Li2SrBr4 (C2/m)

The starting structure is a calculated one from the Alexandria database (agm005879235).

The geometry is from r2SCAN (our DFT code, 500 eV cutoff) under symmetry constraints. Single-point runs followed with the hybrid HSE06 (VASP). Values from PBEsol (our DFT code) follow a separate relaxation.

Computing times, on virtual CPUs of a shared AMD EPYC server
Method | k-points | One run
r2SCAN (our DFT code) | 6×6×4 | 42 s on 1 CPU
PBEsol (our DFT code) | 6×6×4 | 31 s on 1 CPU
MN15-L (VASP) | 6×6×4 | not given
r2SCAN+D3(BJ)-ATM (our DFT code) | 6×6×4 | 18 s on 1 CPU
HSE06 (VASP) | 3×3×2 | not given
DD-PBE0 (VASP) | 3×3×2 | not given
HSE06+BSE (VASP) | 6×6×4 | not given
One run is the wall time to compute the 7-atom cell from scratch, at fixed geometry with those k-points, plus any analysis of its bands, orbitals and charges, which differs between methods. One run of DD-PBE0 (VASP) leaves out the run for its permittivity. The time of a method with +BSE in its name includes its semilocal bands and screening, but not the run whose gap it borrows.

The formation energy's elemental references include the Br2 molecule.

The crystal is monoclinic (C2/m). Its primitive cell in JSON:
{"lattice_angstrom": [[6.9654, -2.253, -0.0101], [6.9654, 2.253, -0.0101], [-1.6349, 0.0, 6.9256]], "species": ["Li", "Li", "Br", "Br", "Br", "Br", "Sr"], "fractional": [[0.3214, 0.3214, 0.4127], [0.6786, 0.6786, 0.5873], [0.1355, 0.1355, 0.41], [0.8645, 0.8645, 0.59], [0.376, 0.376, 0.1041], [0.624, 0.624, 0.8959], [0.0, 0.0, 0.0]]}

Property | r2SCAN | HSE06 | PBEsol
Band gap (eV) | 5.29 | 5.82 | 4.51
Formation energy (eV/atom) | −2.110 | n/a | −1.899
Volume per atom (Å³) | 31.04 | n/a | 29.97
Mean static permittivity | 5.6 | n/a | 6.1
Bulk modulus (GPa) | n/a | n/a | 11

In r2SCAN the gap is direct; the valence edge is mainly Br p. The hybrid DD-PBE0 in the program VASP disagrees on the band gap, giving 7.41 eV. PBEsol+D3 in the program GPAW has no result, as it relaxes the crystal to another structure. Local-orbital optB88-vdW in the program SIESTA has no result, as it relaxes the crystal to another structure. Excitons were added by the Bethe-Salpeter equation (HSE06+BSE, in VASP), on PBEsol bands moved rigidly to the gap of HSE06. In tests, such excitons' binding energies lay up to 35% above those of published calculations. The ions are held still. In a polar crystal their screening weakens the real binding, at times severalfold if it is well under 1 eV. The equation's k-mesh and limited bands can put its refractive index 5% off, or 10% near the absorption edge. HSE06's gap is often 1 to 3 eV too narrow in a wide-gap crystal, and about 1 eV in a thin film, which puts the excitons too low by as much, and an index up to 15% too high. In HSE06+BSE, the lowest direct exciton's binding energy is 0.68 eV, the lowest bright exciton's energy is 5.14 eV and the mean refractive index at 589 nm is 1.85. The binding energy counts from the smallest direct gap, and that exciton is bright.

At 0 K, r2SCAN finds no imaginary vibration at the zone centre.